Relaxed structures: Hf3ZrO8

One point defect at a time was put into Hf3ZrO8: O vacancy (10-fold site); O interstitial; Hf interstitial. The perfect cell has 24 atoms. Its lattice was held, and the atoms relaxed.

A neutral O vacancy (10-fold site) in Hf3ZrO8 (I-42m), 24-atom cell, relaxed in PBEsol (VASP):
23
Lattice="-2.5178 2.5178 5.1425 2.5178 -2.5178 5.1425 5.0357 5.0357 0" pbc="T T T"
O 1.18 1.188 1.538
O 3.848 3.856 1.538
Hf 0.026 2.515 2.584
Hf 2.521 5.01 2.584
O -1.361 1.361 3.454
O 3.721 1.315 3.588
O 1.27 3.766 3.646
O 1.259 -1.259 3.655
O 1.211 1.249 4.108
O 3.787 3.824 4.108
Zr 2.532 2.504 5.116
Hf 0.005 5.031 5.14
Zr 2.509 -2.509 5.151
Hf 0.092 -0.092 5.203
O -1.219 1.219 6.164
O 3.802 1.234 6.209
O 1.25 3.786 6.21
O 1.25 1.196 6.674
O 3.84 3.785 6.674
Hf -0.001 2.488 7.705
Hf 2.548 5.037 7.705
O 1.26 1.329 9.239
O 3.706 3.775 9.239

A neutral Hf interstitial in Hf3ZrO8 (I-42m), 24-atom cell, relaxed in PBEsol (VASP):
25
Lattice="-2.5178 2.5178 5.1425 2.5178 -2.5178 5.1425 5.0357 5.0357 0" pbc="T T T"
O 1.254 1.272 1.273
O 3.781 3.754 1.336
Hf 5.036 2.518 2.681
Hf 0 2.518 2.791
O 1.286 3.821 3.823
O 3.777 3.797 3.817
O 3.749 6.25 3.823
O 1.26 -1.246 3.856
O 3.776 1.246 3.856
O 1.257 1.25 3.886
Hf 2.518 0 5.143
Zr 2.538 2.667 5.142
Hf 4.865 5.018 5.142
Hf 0.17 5.053 5.142
Zr 2.498 7.404 5.142
O 1.253 -1.251 6.414
O 1.264 1.246 6.416
O 3.782 1.251 6.414
O 1.283 3.819 6.45
O 3.753 6.253 6.45
O 3.773 3.8 6.478
Hf 0 2.518 7.495
Hf 5.036 2.518 7.602
O 1.261 1.267 9.029
O 3.777 3.757 8.959
